Relaxed structures: Zr3Pd2Zn7

One point defect at a time was put into Zr3Pd2Zn7: Zr vacancy (20-fold site); Zr vacancy (15-fold site); Pd vacancy. The perfect cell has 36 atoms. Its lattice was held, and the atoms relaxed.

A neutral Zr vacancy (20-fold site) in Zr3Pd2Zn7 (C2/m), 36-atom cell, relaxed in r2SCAN:
{"group": "C2/m", "cell": {"a": 8.948, "b": 15.499, "c": 8.894, "beta": 109.6}, "sites": [["Pd", "4i", 0.1677, 0.5, 0.9969], ["Pd", "8j", 0.1636, 0.165, 0.9965], ["Zn", "2d", 0, 0.5, 0.5], ["Zn", "4h", 0, 0.1677, 0.5], ["Zn", "4i", 0.086, 0.5, 0.2524], ["Zn", "8j", 0.0874, 0.1699, 0.2537], ["Zn", "8j", 0.1623, 0.4139, 0.7464], ["Zn", "8j", 0.1671, 0.2509, 0.7499], ["Zn", "8j", 0.1714, 0.0833, 0.7456], ["Zr", "4g", 0, 0.3343, 0], ["Zr", "4i", 0.1395, 0, 0.4282], ["Zr", "8j", 0.1472, 0.3351, 0.4357]]}

A neutral Zr vacancy (20-fold site) in Zr3Pd2Zn7 (C2/m), 36-atom cell, relaxed in PBEsol:
{"group": "C2/m", "cell": {"a": 8.879, "b": 15.378, "c": 8.84, "beta": 109.57}, "sites": [["Pd", "4i", 0.1657, 0.5, 0.9971], ["Pd", "8j", 0.1647, 0.1659, 0.9968], ["Zn", "2d", 0, 0.5, 0.5], ["Zn", "4h", 0, 0.1677, 0.5], ["Zn", "4i", 0.0867, 0.5, 0.2538], ["Zn", "8j", 0.0872, 0.1693, 0.2537], ["Zn", "8j", 0.1631, 0.4143, 0.7465], ["Zn", "8j", 0.1666, 0.251, 0.7483], ["Zn", "8j", 0.1703, 0.0832, 0.7459], ["Zr", "4g", 0, 0.334, 0], ["Zr", "4i", 0.1413, 0, 0.432], ["Zr", "8j", 0.1472, 0.3349, 0.4362]]}

A neutral Zr vacancy (15-fold site) in Zr3Pd2Zn7 (C2/m), 36-atom cell, relaxed in r2SCAN:
35
Lattice="2.5833 1.4915 8.3783 -7.7496 4.4742 -0.0001 0 -8.9485 -0.0001" pbc="T T T"
Pd -2.532 -7.461 0.015
Pd -0.005 -5.948 0.04
Pd -5.244 -3.028 0.016
Pd -7.728 1.538 0.015
Pd -5.153 2.97 0.04
Pd -2.599 -1.501 0.073
Zn -1.3 -6.672 2.132
Zn -5.103 -4.489 2.12
Zn 0.004 -4.407 2.145
Zn -3.936 -2.273 2.144
Zn -1.309 -2.272 2.127
Zn -6.439 -2.175 2.12
Zn -2.622 0.002 2.127
Zn -6.428 2.21 2.132
Zn -3.815 2.207 2.145
Zr -2.571 -4.477 3.669
Zr -5.163 0.012 3.669
Zn 0.003 -5.916 4.203
Zn -2.631 -1.519 4.191
Zn -5.122 2.961 4.203
Zr -5.315 -3.069 4.703
Zr 0.001 -2.826 4.756
Zr -2.447 1.414 4.756
Zn 1.297 -5.164 6.246
Zn -2.636 -3.015 6.244
Zn -3.929 -0.775 6.244
Zn -3.824 3.705 6.246
Zn -1.275 -5.176 6.264
Zn -1.31 -0.756 6.334
Zn 1.275 -0.738 6.308
Zn -5.12 1.483 6.264
Zn -0.002 1.473 6.308
Zr -5.165 -2.982 8.078
Zr 0 -3 8.274
Zr -2.598 1.5 8.274

A neutral Zr vacancy (15-fold site) in Zr3Pd2Zn7 (C2/m), 36-atom cell, relaxed in PBEsol:
35
Lattice="2.5635 1.48 8.3297 -7.6893 4.4392 -0.0002 -0.0002 -8.8788 -0.0002" pbc="T T T"
Pd -2.523 -7.4 0.013
Pd -0.004 -5.901 0.042
Pd -5.188 -2.995 0.013
Pd -7.671 1.515 0.013
Pd -5.113 2.947 0.042
Pd -2.579 -1.489 0.067
Zn -1.287 -6.637 2.126
Zn -5.085 -4.447 2.116
Zn 0.001 -4.38 2.136
Zn -3.9 -2.252 2.136
Zn -6.394 -2.18 2.116
Zn -1.288 -2.242 2.122
Zn -2.586 0.005 2.122
Zn -6.391 2.204 2.126
Zn -3.792 2.191 2.136
Zr -2.554 -4.443 3.654
Zr -5.125 0.009 3.654
Zn 0.003 -5.875 4.18
Zn -2.604 -1.504 4.169
Zn -5.087 2.941 4.18
Zr -5.263 -3.039 4.677
Zr 0.001 -2.814 4.722
Zr -2.437 1.408 4.722
Zn -1.269 -5.136 6.223
Zn 1.288 -5.127 6.211
Zn -2.613 -2.991 6.209
Zn -3.896 -0.767 6.209
Zn -5.082 1.469 6.223
Zn -3.796 3.679 6.211
Zn -1.294 -0.747 6.278
Zn 1.266 -0.731 6.262
Zn 0 1.462 6.262
Zr -5.125 -2.959 8.052
Zr 0.001 -2.972 8.208
Zr -2.573 1.487 8.208

A neutral Pd vacancy in Zr3Pd2Zn7 (C2/m), 36-atom cell, relaxed in r2SCAN:
35
Lattice="2.5833 1.4915 8.3783 -7.7496 4.4742 -0.0001 0 -8.9485 -0.0001" pbc="T T T"
Pd 0.007 -5.967 0.042
Pd -2.581 -1.484 0.042
Zn -5.18 -4.5 1.977
Zn -6.451 2.241 1.995
Zn -3.904 2.238 1.977
Zn -1.313 -6.737 2.142
Zn -0.009 -4.441 2.14
Zn -1.268 -2.261 2.14
Zn -3.908 -2.243 2.142
Zn -6.42 -2.251 2.154
Zn -2.576 0.04 2.155
Zr -2.693 -4.538 3.53
Zr 0.099 -0.059 3.587
Zr -5.169 0.115 3.587
Zn 0.005 -5.966 4.197
Zn -2.581 -1.487 4.197
Zn -5.167 2.983 4.153
Zr -5.113 -2.952 4.837
Zr -0.105 -3.043 4.834
Zr -2.53 1.522 4.837
Zn 1.264 -0.75 6.236
Zn -5.184 1.469 6.235
Zn 1.322 -5.207 6.256
Zn -3.877 -0.7 6.254
Zn -1.265 -0.726 6.256
Zn 0.039 1.466 6.254
Zn -3.841 3.748 6.322
Zn -1.337 -5.21 6.361
Zn -2.597 -3.027 6.361
Pd 2.536 -1.519 8.339
Pd 0.055 -5.995 8.359
Zr 0.002 -2.982 8.368
Pd -2.581 -1.429 8.359
Zr -2.592 1.501 8.36
Zr -5.162 5.953 8.36

A neutral Pd vacancy in Zr3Pd2Zn7 (C2/m), 36-atom cell, relaxed in PBEsol:
35
Lattice="2.5635 1.48 8.3297 -7.6893 4.4392 -0.0002 -0.0002 -8.8788 -0.0002" pbc="T T T"
Pd 0.005 -5.919 0.045
Pd -2.56 -1.475 0.045
Zn -5.136 -4.464 1.961
Zn -6.397 2.226 1.973
Zn -3.871 2.224 1.961
Zn -1.309 -6.677 2.138
Zn 0 -4.405 2.135
Zn -6.376 -2.241 2.148
Zn -3.874 -2.234 2.138
Zn -1.252 -2.237 2.135
Zn -2.565 0.038 2.148
Zr -2.666 -4.499 3.548
Zr 0.091 -0.056 3.579
Zr -5.129 0.107 3.579
Zn -5.126 2.96 4.121
Zn 0 -5.917 4.176
Zn -2.561 -1.481 4.176
Zr -0.091 -3.012 4.788
Zr -5.08 -2.932 4.79
Zr -2.516 1.506 4.79
Zn 1.309 -5.162 6.214
Zn -3.855 -0.705 6.212
Zn -1.253 -0.725 6.214
Zn 1.259 -0.737 6.192
Zn -5.136 1.459 6.192
Zn 0.026 1.454 6.212
Zn -1.325 -5.167 6.33
Zn -2.574 -3.004 6.33
Zn -3.812 3.718 6.291
Pd 0.075 -5.959 8.31
Zr -5.112 -2.973 8.304
Zr -0.01 -2.965 8.314
Pd 2.496 -1.518 8.291
Pd -2.561 -1.395 8.31
Zr -2.567 1.499 8.304
